Relaxed structures from a DFT study of Ga on Ti's site in TiO2 (I41/amd)

They can include metastable forms and reference structures, such as a clean host or a free molecule. Learned potentials proposed many of the starting structures, and made any amorphous part.

A periodic cell (GaO96Ti47, charge +3), relaxed in r2SCAN:
144
Lattice="0 -7.5551 9.58 0 7.5551 9.58 -11.3326 -7.5551 0" pbc="T T T"
O -3.726 -2.828 0.789
O -10.663 -6.534 0.893
Ti -7.364 -4.618 1.134
O -9.405 -6.015 1.431
O -5.646 -4.775 1.532
O -1.852 -0.795 1.593
O -7.718 -4.723 3.003
O -11.328 -8.495 3.224
O -3.816 -4.71 3.168
O -3.771 -0.958 3.164
Ti -5.659 -4.727 3.604
Ti -1.893 -0.925 3.596
Ti -9.447 -8.536 3.655
Ti -9.485 -4.751 3.775
O -5.726 -6.598 3.98
O -5.737 -2.851 3.966
O -1.891 -2.829 3.981
O -1.845 0.959 4
O -9.427 -6.653 4.091
O -5.717 -4.72 5.542
O -9.457 -8.549 5.646
O -9.498 -4.724 5.641
O -1.908 -4.728 5.562
O -5.641 -0.96 5.555
O -1.905 -0.943 5.576
O -1.841 2.838 5.568
Ti -5.599 0.932 5.949
Ti -9.464 -10.443 6.004
Ti -9.458 -6.688 6.04
Ti -5.696 -6.621 5.982
Ti -9.453 -2.784 6.016
Ti -5.668 -2.823 5.978
Ti -1.91 -2.832 5.971
Ti -1.869 0.95 5.982
O -7.572 -6.615 6.404
O -3.812 -6.59 6.364
O -3.796 -2.867 6.379
O -0.016 -2.875 6.387
O -7.569 -2.819 6.419
O -0.003 0.919 6.411
O -3.76 0.958 6.373
O -0.002 4.764 6.424
O -1.915 -6.64 7.938
O -5.663 0.934 7.949
O -9.452 -10.473 7.979
O -9.45 -6.626 8.015
O -5.68 -6.599 7.961
O -5.678 -2.815 7.965
O -1.905 -2.82 7.964
O -9.45 -2.731 8.014
O -1.892 0.959 7.976
O -1.888 4.751 7.971
Ti -7.569 0.927 8.213
Ti -7.563 -10.375 8.327
Ti -7.559 -6.605 8.37
Ti -3.791 -6.616 8.374
Ti -7.549 -2.825 8.374
Ti -3.783 -2.828 8.38
Ti -0.018 -2.812 8.356
Ti -3.777 0.941 8.379
Ti -0.017 0.954 8.388
Ti -0.023 4.756 8.388
O -7.553 -8.522 8.781
O -3.787 -8.5 8.773
O -0.104 -4.785 8.805
O -11.319 -4.693 8.785
O -7.577 -4.706 8.787
O -3.772 -4.72 8.787
O -0.014 -0.959 8.766
O -3.786 -0.943 8.778
O -3.771 2.838 8.78
O -7.515 -0.867 8.89
O -0.049 6.714 8.905
O -11.233 -10.385 10.339
O -3.86 -6.619 10.348
O -7.675 -10.411 10.374
O -7.539 -6.621 10.363
O -7.495 -2.863 10.39
O -3.83 -2.829 10.37
O -3.751 0.948 10.357
O -0.008 0.935 10.361
O -0.062 4.707 10.394
O -8.172 0.981 10.474
Ti -3.818 -4.728 10.749
Ga -0.211 -4.631 10.704
Ti -3.678 2.835 10.739
Ti -7.555 -8.481 10.777
Ti -3.762 -8.491 10.764
Ti -11.307 -4.778 10.773
Ti -7.549 -4.769 10.787
Ti -11.305 -1.074 10.833
Ti -7.582 -1.095 10.839
Ti -0.001 -0.981 10.772
Ti -3.794 -0.939 10.764
O -5.67 -8.559 11.16
O -9.44 -8.472 11.172
O -1.961 -4.843 11.192
O -9.442 -4.709 11.171
O -5.676 -4.742 11.203
O -1.897 -0.972 11.16
O -5.712 -0.809 11.173
O -1.875 2.812 11.185
O -9.445 -1.165 11.255
O -11.164 -12.261 12.571
O -7.554 -8.485 12.748
O -3.792 -0.972 12.748
O -0.003 -0.962 12.746
O -7.563 -4.739 12.764
O -3.77 -4.698 12.795
O -7.564 -0.96 12.8
O -0.005 2.822 12.76
Ti -9.446 -8.526 13.141
Ti -5.665 -8.511 13.142
Ti -1.894 -0.958 13.145
Ti -9.453 -4.727 13.16
Ti -5.684 -4.718 13.184
Ti -1.933 -4.725 13.154
Ti -5.665 -0.937 13.174
Ti -1.888 2.837 13.187
O -9.453 -6.624 13.54
O -1.913 0.937 13.55
O -9.412 -10.39 13.61
O -5.648 -6.62 13.561
O -9.449 -2.859 13.607
O -1.835 -2.85 13.555
O -5.684 -2.831 13.574
O -9.465 -8.498 15.147
O -9.436 -4.752 15.149
O -1.921 -0.954 15.132
O -5.679 -4.73 15.158
O -5.665 -0.941 15.157
Ti -9.456 -6.623 15.493
Ti -1.965 0.927 15.527
Ti -5.651 -2.841 15.557
Ti -1.889 -2.837 15.554
O -7.545 -6.656 15.921
O -0.023 0.945 15.925
O -3.774 -2.854 15.962
O -7.556 -2.85 15.976
O -9.45 -6.608 17.468
O -5.669 -2.842 17.556
Ti -0.002 0.977 17.808
Ti -3.782 -2.824 17.956
O -7.493 -4.79 18.374

A periodic cell (GaO96Ti47, atomic moments summing to 0.8 μB), relaxed in r2SCAN:
144
Lattice="0 -7.5551 9.58 0 7.5551 9.58 -11.3326 -7.5551 0" pbc="T T T"
O -3.779 -2.833 0.796
Ti -11.329 -8.469 1.193
Ti -7.587 -4.722 1.199
O -5.664 -4.719 1.606
O -1.892 -0.945 1.604
O -11.331 -8.498 3.192
O -7.559 -4.722 3.188
O -3.777 -4.724 3.192
O -3.777 -0.95 3.189
Ti -9.445 -8.497 3.598
Ti -9.466 -4.718 3.593
Ti -5.675 -4.721 3.583
Ti -5.666 -0.943 3.596
Ti -1.887 -0.943 3.597
O -9.436 -6.614 4.003
O -5.671 -6.611 3.994
O -5.67 -2.832 3.994
O -1.888 -2.833 3.997
O -1.894 0.941 4
O -9.449 -8.5 5.586
O -9.458 -4.72 5.586
O -5.673 -4.721 5.579
O -1.894 -4.721 5.581
O -5.669 -0.943 5.582
O -1.89 -0.945 5.584
O -1.881 2.835 5.586
Ti -9.446 -10.389 5.989
Ti -9.449 -6.609 5.991
Ti -5.669 -6.608 5.986
Ti -9.449 -2.832 5.991
Ti -5.669 -2.835 5.987
Ti -1.888 -2.834 5.989
Ti -1.885 0.946 5.991
O -7.559 -6.605 6.394
O -3.782 -6.606 6.39
O -7.559 -2.831 6.394
O -3.782 -2.831 6.389
O -0.003 -2.838 6.392
O -3.777 0.95 6.394
O -0.002 0.942 6.396
O -0.002 4.733 6.396
O -9.441 -10.385 7.976
O -9.444 -6.615 7.981
O -5.669 -6.611 7.975
O -1.896 -6.62 7.975
O -9.445 -2.833 7.98
O -5.669 -2.837 7.975
O -1.896 -2.83 7.975
O -5.668 0.944 7.975
O -1.892 0.94 7.98
O -1.893 4.721 7.98
Ti -7.56 -10.388 8.379
Ti -7.561 -6.608 8.383
Ti -3.783 -6.609 8.379
Ti -0.006 -6.589 8.384
Ti -0.005 -2.852 8.388
Ti -7.56 -2.833 8.383
Ti -3.782 -2.832 8.379
Ti -7.56 0.946 8.379
Ti -3.781 0.947 8.382
Ti -0.004 0.939 8.395
Ti -0.005 4.73 8.395
O -7.551 -8.497 8.787
O -3.78 -8.5 8.788
O -7.553 -4.721 8.791
O -3.775 -4.721 8.783
O -0.001 -4.723 8.772
O -7.551 -0.946 8.788
O -3.78 -0.942 8.787
O 0 -0.949 8.786
O -3.778 2.834 8.791
O 0 2.834 8.782
O 0 6.617 8.787
O -11.331 -14.18 10.383
O -11.331 -10.372 10.381
O -7.55 -10.383 10.373
O -7.553 -6.61 10.375
O -3.784 -6.616 10.373
O -11.331 -2.835 10.368
O -7.553 -2.833 10.375
O -3.783 -2.828 10.371
O -7.549 0.94 10.373
O -3.779 0.945 10.375
O 0 0.947 10.369
Ga -11.331 -12.276 10.775
Ti -11.329 -8.53 10.775
Ti -7.553 -8.498 10.776
Ti -3.773 -8.502 10.776
Ti -11.329 -4.722 10.768
Ti -7.543 -4.722 10.784
Ti -3.742 -4.723 10.776
Ti -7.552 -0.945 10.777
Ti -3.773 -0.944 10.777
Ti -3.784 2.832 10.784
O -9.429 -12.275 11.176
O -9.437 -8.49 11.185
O -5.665 -8.497 11.182
O -9.44 -4.718 11.184
O -5.665 -4.719 11.186
O -1.902 -4.72 11.176
O -9.437 -0.943 11.185
O -5.665 -0.942 11.184
O -1.892 -0.937 11.187
O -1.889 2.836 11.184
O -11.331 -12.276 12.784
O -7.552 -8.498 12.769
O -11.331 -4.724 12.765
O -7.553 -4.724 12.772
O -3.772 -4.723 12.768
O -7.552 -0.95 12.769
O 0.001 -0.95 12.773
O -3.778 -0.943 12.769
Ti -9.445 -8.497 13.177
Ti -9.444 -4.72 13.171
Ti -5.658 -4.721 13.164
Ti -1.87 -4.722 13.171
Ti -5.666 -0.944 13.175
Ti -1.887 -0.945 13.177
Ti -1.888 2.834 13.17
O -9.435 -10.383 13.58
O -9.443 -6.61 13.577
O -5.66 -6.611 13.575
O -9.443 -2.833 13.578
O -5.661 -2.833 13.575
O -1.896 -2.83 13.581
O -1.889 0.945 13.578
O -9.448 -8.496 15.164
O -9.445 -4.721 15.162
O -5.666 -4.721 15.16
O -5.67 -0.943 15.162
O -1.891 -0.941 15.165
Ti -9.445 -6.608 15.569
Ti -5.665 -6.608 15.567
Ti -5.666 -2.835 15.567
Ti -1.885 -2.833 15.571
Ti -1.889 0.946 15.569
O -7.554 -6.606 15.969
O -7.555 -2.831 15.97
O -3.778 -2.831 15.974
O -0.002 0.954 15.972
O -9.44 -6.619 17.554
O -5.668 -2.836 17.556
Ti -3.781 -2.833 17.962
O -7.556 -4.722 18.363

A periodic cell (GaO96Ti47, charge +2, atomic moments summing to 0.9 μB), relaxed in r2SCAN:
144
Lattice="0 -7.5551 9.58 0 7.5551 9.58 -11.3326 -7.5551 0" pbc="T T T"
O -3.729 -2.815 0.809
Ti -7.613 -4.715 1.216
O -5.685 -4.7 1.603
O -1.841 -0.801 1.61
O -7.555 -4.738 3.203
O -3.79 -4.725 3.189
O -3.766 -0.961 3.178
O -0.003 -1.015 3.244
Ti -9.429 -8.503 3.631
Ti -5.672 -4.724 3.59
Ti -5.662 -0.957 3.591
Ti -1.909 -0.937 3.626
Ti -9.407 -4.75 3.675
O -9.434 -6.625 4.04
O -5.676 -6.621 3.995
O -5.664 -2.839 4.004
O -1.91 -2.843 3.988
O -1.901 0.932 4.041
O -9.438 -8.516 5.599
O -9.43 -4.724 5.642
O -5.69 -4.728 5.58
O -1.864 -4.744 5.571
O -5.663 -0.954 5.58
O -1.903 -0.958 5.601
O -1.911 2.832 5.642
Ti -9.428 -10.428 5.973
Ti -9.429 -6.635 6.016
Ti -5.699 -6.618 5.97
Ti -1.908 -2.854 5.967
Ti -9.419 -2.833 5.999
Ti -5.668 -2.844 5.989
Ti -5.638 0.936 5.97
Ti -1.906 0.932 6.015
O -7.557 -6.628 6.409
O -3.809 -6.6 6.373
O -3.78 -2.862 6.396
O -7.553 -2.839 6.421
O -0.004 -2.812 6.351
O -3.78 0.926 6.409
O -0.002 0.951 6.396
O -0.002 4.77 6.423
O -1.88 -6.651 7.903
O -9.465 -10.422 7.963
O -9.441 -6.577 7.991
O -5.663 -6.6 7.982
O -1.874 -2.856 7.966
O -9.455 -2.792 8.002
O -5.662 -2.833 7.992
O -5.674 0.956 7.981
O -1.896 0.98 7.993
O -1.884 4.76 7.997
Ti -0.006 -2.596 8.291
Ti -0.003 1.033 8.332
Ti -7.556 -10.39 8.389
Ti -7.548 -6.6 8.406
Ti -3.797 -6.598 8.384
O -0.009 -4.815 8.411
Ti -7.548 -2.82 8.403
Ti -3.782 -2.837 8.387
Ti -7.54 0.96 8.383
Ti -3.79 0.954 8.405
Ti 0.001 4.691 8.357
O -11.331 -8.407 8.722
O -7.577 -8.498 8.784
O -3.775 -8.487 8.792
O -11.331 -4.69 8.808
O -7.55 -4.709 8.8
O -3.722 -4.725 8.79
O -7.558 -0.929 8.793
O -3.762 -0.944 8.782
O -3.789 2.845 8.799
O -0.004 6.627 8.948
O -0.002 -5.505 9.561
O -0.001 -2.771 10.221
O -7.569 -10.388 10.37
O -7.542 -6.607 10.377
O -3.78 -6.596 10.363
O -7.609 -2.815 10.389
O -3.777 -2.835 10.369
O -3.796 0.947 10.377
O -0.007 0.931 10.358
O -7.564 0.961 10.365
O -0.006 4.641 10.447
Ti -7.54 -8.5 10.768
Ti -3.767 -8.479 10.776
Ti -7.527 -4.712 10.78
Ti -3.73 -4.715 10.794
Ti -7.572 -0.922 10.775
Ti -3.799 -0.945 10.766
Ti -0.007 -0.918 10.809
Ti -0.004 2.731 10.85
Ti -3.812 2.842 10.78
Ti -0.001 6.352 10.891
O -9.444 -8.503 11.176
O -5.651 -8.497 11.174
O -9.443 -4.749 11.188
O -5.655 -4.7 11.183
Ga -0.006 -4.325 11.152
O -1.895 -0.956 11.17
O -5.688 -0.939 11.173
O -9.496 -0.807 11.188
O -1.897 2.807 11.188
O -9.47 -12.27 11.267
O -1.872 -4.713 11.265
O -3.795 -0.966 12.749
O -0.004 -0.991 12.746
O -7.542 -8.522 12.751
O -7.548 -4.725 12.769
O -3.785 -4.742 12.783
O -7.572 -0.96 12.758
O -0.003 2.796 12.781
O -0.004 -4.682 12.973
Ti -9.419 -8.535 13.152
Ti -9.426 -4.726 13.153
Ti -5.67 -4.724 13.172
Ti -5.676 -0.957 13.17
Ti -1.922 -0.975 13.159
Ti -1.915 2.829 13.156
Ti -1.938 -4.74 13.254
O -9.406 -6.63 13.536
O -1.93 0.925 13.535
O -9.415 -10.395 13.601
O -5.663 -6.622 13.576
O -9.427 -2.846 13.566
O -5.671 -2.839 13.583
O -1.925 -2.841 13.599
O -9.374 -8.514 15.142
O -1.961 -0.96 15.139
O -9.475 -4.743 15.15
O -5.65 -4.727 15.16
O -5.678 -0.954 15.158
Ti -9.346 -6.636 15.484
Ti -1.991 0.933 15.489
Ti -5.669 -2.842 15.568
Ti -1.917 -2.824 15.584
O -0.002 0.758 15.782
O -7.529 -6.597 15.955
O -7.559 -2.857 15.975
O -3.787 -2.837 15.999
O -9.457 -6.649 17.486
O -5.677 -2.831 17.572
Ti 0.001 0.671 17.603
Ti -3.79 -2.822 17.981
O -7.61 -4.723 18.371

A periodic cell (GaO48Ti23, charge +3), relaxed in HSE06:
72
Lattice="0 0 9.58 -7.5551 7.5551 0 -9.4438 -1.8888 4.79" pbc="T T T"
Ti -3.826 2.782 1.18
Ti -7.491 6.501 1.241
O -9.394 6.778 1.583
O -5.692 2.867 1.65
O -11.297 6.63 3.138
O -7.577 2.794 3.194
O -3.796 2.842 3.214
O -7.539 6.629 3.198
Ti -5.664 -0.935 3.451
Ti -9.469 2.923 3.59
Ti -5.722 2.863 3.578
Ti -9.418 6.662 3.591
O -5.601 0.9 4.026
O -1.82 0.998 4.004
O -9.435 4.759 3.979
O -9.528 0.914 4.054
O -5.684 4.694 4.065
O -13.169 4.819 4.113
O -9.428 6.657 5.541
O -13.171 2.81 5.584
O -5.787 2.825 5.615
O -9.441 2.922 5.55
O -8.729 -0.85 5.683
O -6.311 -0.882 5.692
Ti -1.823 0.973 5.945
Ga -9.683 1.107 5.929
Ti -5.47 1.072 5.937
Ti -13.236 4.56 6.033
Ti -5.692 4.75 6.047
Ti -9.467 4.767 5.997
O -7.516 -0.332 6.196
O -3.757 0.918 6.337
O -11.425 0.843 6.43
O -11.368 4.848 6.401
O -15.096 4.502 6.472
O -7.568 4.779 6.452
O -9.258 1.019 7.763
O -5.845 0.981 7.773
O -1.929 0.971 7.955
O -13.223 4.7 8.002
O -9.457 4.766 7.963
O -5.68 4.82 8.008
Ti -3.735 0.949 8.379
Ti -11.426 0.984 8.371
Ti -15.101 4.687 8.414
Ti -11.343 4.755 8.384
Ti -7.586 4.764 8.389
Ti -7.596 0.957 8.517
O -11.304 2.845 8.786
O -7.537 2.898 8.837
O -3.836 2.854 8.783
O -11.361 6.646 8.774
O -7.533 -0.974 8.852
O -7.602 6.744 8.918
O -3.857 0.951 10.309
O -11.344 0.97 10.358
O -7.588 0.961 10.37
O -15.124 4.705 10.405
O -7.617 4.739 10.409
O -11.297 4.752 10.355
Ti -7.516 -0.998 10.745
Ti -11.331 2.838 10.768
Ti -7.594 2.846 10.79
Ti -11.23 6.6 10.765
O -5.651 -0.952 11.174
O -9.434 -0.91 11.201
O -13.237 2.834 11.214
O -9.458 2.845 11.199
O -7.541 -0.922 12.706
O -11.348 2.873 12.753
Ti -9.394 -0.868 13.081
Ti -13.215 2.851 13.151

A periodic cell (GaO48Ti23, charge +2, net moment 1 μB), relaxed in HSE06:
72
Lattice="0 0 9.58 -7.5551 7.5551 0 -9.4438 -1.8888 4.79" pbc="T T T"
Ti -3.737 2.834 1.231
Ti -7.535 6.29 1.29
O -5.67 2.778 1.647
O -9.381 6.726 1.595
O -7.579 2.766 3.201
O -3.799 2.805 3.218
O -11.313 6.625 3.16
O -7.543 6.567 3.209
Ti -9.454 3.1 3.533
Ti -5.632 -0.961 3.604
Ti -5.674 2.793 3.609
Ti -9.44 6.733 3.573
O -9.426 4.823 3.944
O -5.703 0.909 4.03
O -1.914 0.976 4.025
O -13.186 4.713 4.018
O -5.68 4.679 4.013
O -9.449 0.15 4.775
O -9.435 2.929 5.445
O -5.68 -0.959 5.579
O -13.269 2.827 5.589
O -5.696 2.808 5.594
O -9.518 6.618 5.555
Ti -5.745 0.914 6.011
Ti -2.011 0.969 5.988
Ti -13.219 4.711 5.987
Ti -5.64 4.663 5.999
Ti -9.464 4.807 6.024
O -3.815 0.956 6.408
Ga -9.461 1.369 6.354
O -11.333 4.721 6.416
O -7.552 4.747 6.443
O -15.144 4.759 6.395
O -7.576 0.939 6.491
O -11.345 1.008 6.498
O -1.874 0.883 7.925
O -5.658 0.918 8.001
O -13.224 4.69 7.956
O -9.44 4.686 7.964
O -5.669 4.697 7.992
O -9.449 1.002 8.168
Ti -7.532 0.866 8.435
Ti -3.796 0.957 8.4
Ti -7.533 4.592 8.362
Ti -15.089 4.662 8.389
Ti -11.348 4.734 8.401
Ti -11.393 0.988 8.459
O -7.507 -0.995 8.803
O -7.504 2.799 8.836
O -3.724 2.826 8.817
O -11.386 2.855 8.845
O -11.325 6.607 8.801
O -7.55 6.577 8.945
O -11.342 0.944 10.422
O -7.571 0.865 10.407
O -3.765 0.95 10.362
O -7.562 4.601 10.445
O -15.034 4.663 10.35
O -11.293 4.74 10.384
Ti -7.439 -1.047 10.748
Ti -7.529 2.665 10.84
Ti -11.332 2.854 10.803
Ti -11.287 6.625 10.766
O -9.437 -1.158 11.054
O -5.627 -0.952 11.189
O -13.219 2.813 11.227
O -9.446 2.84 11.188
O -7.553 -1.04 12.715
Ti -9.43 -1.265 12.838
O -11.318 2.847 12.782
O -9.459 0.818 13.231
Ti -13.217 2.821 13.197

A periodic cell (GaO48Ti23, charge +1), relaxed in HSE06:
72
Lattice="0 0 9.58 -7.5551 7.5551 0 -9.4438 -1.8888 4.79" pbc="T T T"
Ti -3.737 2.834 1.225
Ti -7.544 6.322 1.269
O -5.665 2.789 1.638
O -9.388 6.71 1.604
O -7.561 2.828 3.184
O -3.808 2.79 3.224
O -11.314 6.605 3.162
O -7.545 6.563 3.215
Ti -5.642 -0.962 3.594
Ti -5.672 2.804 3.607
Ti -9.452 2.965 3.566
Ti -9.44 6.676 3.588
O -9.419 0.828 3.68
O -5.714 0.913 4.022
O -1.914 0.952 4.011
O -13.181 4.714 4.022
O -5.658 4.696 4.015
O -9.438 4.756 3.966
O -9.528 0.031 4.887
O -9.429 2.885 5.48
O -5.673 -0.958 5.576
O -13.287 2.832 5.582
O -5.693 2.819 5.587
O -9.486 6.6 5.553
Ti -5.728 0.919 6.005
Ti -1.981 0.957 5.979
Ti -13.22 4.715 5.987
Ti -5.645 4.675 5.993
Ti -9.462 4.767 5.997
Ga -9.458 1.262 6.301
O -3.813 0.959 6.394
O -11.329 4.711 6.411
O -7.557 4.744 6.439
O -15.143 4.771 6.4
O -7.541 0.963 6.495
O -11.381 1.056 6.514
O -1.9 0.829 7.896
O -5.644 0.924 8.002
O -13.222 4.691 7.954
O -9.441 4.702 7.965
O -5.674 4.717 7.988
O -9.448 0.964 8.139
Ti -7.519 0.893 8.421
Ti -3.775 0.95 8.387
Ti -7.542 4.639 8.361
Ti -15.097 4.683 8.387
Ti -11.342 4.723 8.401
Ti -11.388 0.969 8.45
O -7.506 -0.98 8.796
O -11.375 2.849 8.844
O -7.517 2.825 8.83
O -3.719 2.828 8.81
O -11.34 6.598 8.805
O -7.549 6.629 8.966
O -11.366 0.941 10.411
O -7.539 0.888 10.396
O -3.747 0.951 10.358
O -7.574 4.625 10.434
O -15.07 4.68 10.351
O -11.28 4.733 10.383
Ti -7.472 -1.029 10.752
Ti -7.525 2.689 10.832
Ti -11.328 2.848 10.805
Ti -11.297 6.626 10.767
O -9.433 -1.026 11.079
O -5.625 -0.939 11.179
O -13.229 2.824 11.217
O -9.447 2.789 11.199
O -7.525 -1.086 12.7
O -11.335 2.865 12.772
Ti -9.424 -1.107 12.918
Ti -13.218 2.825 13.193

A periodic cell (GaO48Ti23, charge -1), relaxed in HSE06:
72
Lattice="0 0 9.58 -7.5551 7.5551 0 -9.4438 -1.8888 4.79" pbc="T T T"
Ti -3.739 2.827 1.198
Ti -7.558 6.649 1.196
O -5.668 2.838 1.617
O -9.45 6.606 1.62
O -7.549 2.84 3.17
O -3.775 2.829 3.177
O -11.335 6.602 3.175
O -7.554 6.617 3.179
Ti -5.67 -0.941 3.593
Ti -9.442 2.806 3.594
Ti -5.659 2.834 3.581
Ti -9.445 6.6 3.605
O -9.44 0.945 3.986
O -5.668 0.944 4.006
O -1.902 0.94 4.012
O -13.216 4.721 4.01
O -9.44 4.719 4.008
O -5.66 4.724 4.009
O -9.449 -0.975 5.561
O -5.666 -0.948 5.565
O -13.23 2.837 5.564
O -5.664 2.839 5.564
O -9.445 2.862 5.563
O -9.447 6.613 5.565
Ga -9.443 0.943 5.986
Ti -5.705 0.947 5.992
Ti -1.898 0.934 5.988
Ti -13.22 4.721 5.987
Ti -9.438 4.68 5.984
Ti -5.667 4.72 5.986
O -11.361 0.945 6.416
O -7.526 0.948 6.414
O -3.776 0.948 6.409
O -15.106 4.72 6.412
O -11.336 4.733 6.411
O -7.549 4.739 6.411
O -9.442 0.94 7.99
O -5.666 0.941 7.966
O -1.891 0.93 7.961
O -13.22 4.715 7.965
O -9.442 4.705 7.968
O -5.662 4.716 7.964
Ti -11.311 0.937 8.38
Ti -3.79 0.943 8.371
Ti -7.584 0.95 8.381
Ti -15.113 4.727 8.385
Ti -11.332 4.718 8.384
Ti -7.556 4.73 8.394
O -7.537 -0.949 8.806
O -11.337 2.836 8.806
O -7.535 2.837 8.802
O -3.763 2.832 8.798
O -11.326 6.607 8.798
O -7.55 6.612 8.797
O -11.335 0.945 10.368
O -7.565 0.945 10.366
O -3.792 0.938 10.355
O -15.113 4.722 10.36
O -11.34 4.723 10.359
O -7.561 4.721 10.356
Ti -7.561 -0.937 10.779
Ti -11.325 2.822 10.776
Ti -7.544 2.843 10.777
Ti -11.329 6.611 10.777
O -9.444 -0.937 11.19
O -5.665 -0.939 11.197
O -13.223 2.839 11.195
O -9.445 2.836 11.191
O -7.55 -0.959 12.75
O -11.336 2.837 12.75
Ti -9.45 -0.923 13.175
Ti -13.22 2.832 13.171

A periodic cell (GaO48Ti23, net moment 1 μB), relaxed in HSE06:
72
Lattice="0 0 9.58 -7.5551 7.5551 0 -9.4438 -1.8888 4.79" pbc="T T T"
Ti -3.738 2.83 1.206
Ti -7.556 6.635 1.225
O -5.68 2.839 1.637
O -9.45 6.626 1.62
O -7.576 2.774 3.196
O -3.775 2.839 3.18
O -11.335 6.621 3.178
O -7.557 6.64 3.176
Ti -5.663 -0.938 3.601
Ti -5.651 2.82 3.592
Ti -9.446 3.002 3.565
Ti -9.453 6.684 3.601
O -9.445 0.944 3.901
O -5.653 0.943 4.015
O -1.908 0.966 4.021
O -13.216 4.721 4.007
O -5.686 4.715 4.008
O -9.436 4.775 3.991
O -9.44 -0.977 5.513
O -9.45 2.865 5.514
O -5.666 -0.95 5.57
O -13.233 2.839 5.57
O -5.65 2.836 5.574
O -9.455 6.621 5.569
Ga -9.445 0.944 6.009
Ti -5.707 0.945 5.998
Ti -1.902 0.946 6.002
Ti -13.22 4.72 5.989
Ti -9.442 4.695 6.015
Ti -5.662 4.717 5.99
O -11.353 0.948 6.402
O -7.536 0.947 6.402
O -3.765 0.946 6.426
O -15.108 4.719 6.416
O -11.336 4.732 6.415
O -7.55 4.716 6.412
O -9.443 0.94 7.987
O -5.667 0.93 7.969
O -1.867 0.992 7.986
O -13.22 4.716 7.973
O -9.441 4.681 7.966
O -5.662 4.701 7.969
Ti -7.579 0.917 8.383
Ti -11.314 0.973 8.382
Ti -3.797 0.957 8.38
Ti -7.547 4.648 8.39
Ti -15.105 4.708 8.391
Ti -11.34 4.738 8.39
O -7.537 -0.955 8.811
O -11.339 2.842 8.811
O -7.529 2.81 8.811
O -3.78 2.832 8.805
O -11.302 6.616 8.797
O -7.556 6.556 8.78
O -7.59 0.936 10.369
O -3.806 0.942 10.363
O -11.308 0.954 10.369
O -15.101 4.712 10.363
O -11.353 4.733 10.362
O -7.551 4.712 10.359
Ti -7.558 -0.939 10.777
Ti -11.327 2.826 10.777
Ti -7.541 2.829 10.792
Ti -11.334 6.614 10.78
O -9.441 -1.009 11.18
O -5.676 -0.947 11.208
O -13.214 2.844 11.209
O -9.448 2.907 11.18
O -7.569 -0.908 12.775
O -11.317 2.789 12.774
Ti -9.444 -1.115 13.144
Ti -13.227 2.828 13.181

A periodic cell (GaO48Ti23, charge +3), relaxed in DD-RSH-CAM:
72
Lattice="0 0 9.58 -7.5551 7.5551 0 -9.4438 -1.8888 4.79" pbc="T T T"
Ti -3.833 2.787 1.181
Ti -7.486 6.493 1.245
O -9.391 6.743 1.595
O -5.694 2.845 1.656
O -11.304 6.637 3.126
O -7.579 2.801 3.183
O -3.804 2.845 3.206
O -7.54 6.636 3.19
Ti -5.665 -0.931 3.455
Ti -9.47 2.924 3.595
Ti -5.724 2.869 3.578
Ti -9.419 6.66 3.586
O -5.601 0.898 4.042
O -1.831 0.998 4.012
O -9.439 4.765 3.987
O -9.527 0.91 4.067
O -5.69 4.699 4.071
O -13.169 4.829 4.13
O -9.446 2.929 5.535
O -9.429 6.658 5.532
O -13.195 2.81 5.57
O -5.762 2.825 5.595
O -8.717 -0.861 5.669
O -6.319 -0.872 5.691
Ti -1.824 0.973 5.943
Ga -9.698 1.121 5.929
Ti -5.457 1.076 5.939
Ti -13.243 4.557 6.04
Ti -9.465 4.773 5.994
Ti -5.694 4.754 6.045
O -7.525 -0.343 6.183
O -11.436 0.872 6.446
O -3.751 0.918 6.363
O -11.369 4.831 6.411
O -15.094 4.509 6.486
O -7.568 4.769 6.457
O -9.247 1.009 7.743
O -5.862 0.986 7.751
O -1.914 0.972 7.947
O -13.224 4.702 7.994
O -9.457 4.771 7.951
O -5.677 4.815 7.995
Ti -3.709 0.946 8.388
Ti -11.435 0.983 8.374
Ti -15.103 4.688 8.417
Ti -11.343 4.754 8.382
Ti -7.587 4.752 8.383
Ti -7.597 0.952 8.509
O -11.311 2.845 8.8
O -7.551 2.892 8.845
O -3.833 2.852 8.792
O -11.362 6.646 8.784
O -7.537 -0.969 8.859
O -7.598 6.744 8.933
O -11.341 0.97 10.348
O -3.827 0.954 10.304
O -11.3 4.754 10.345
O -7.592 0.957 10.358
O -15.119 4.706 10.396
O -7.592 4.735 10.39
Ti -7.52 -0.994 10.745
Ti -11.33 2.843 10.77
Ti -7.594 2.843 10.79
Ti -11.234 6.604 10.765
O -9.434 -0.915 11.214
O -5.653 -0.949 11.185
O -13.237 2.837 11.226
O -9.457 2.85 11.209
O -7.538 -0.919 12.696
O -11.348 2.873 12.746
Ti -9.382 -0.87 13.091
Ti -13.214 2.846 13.152
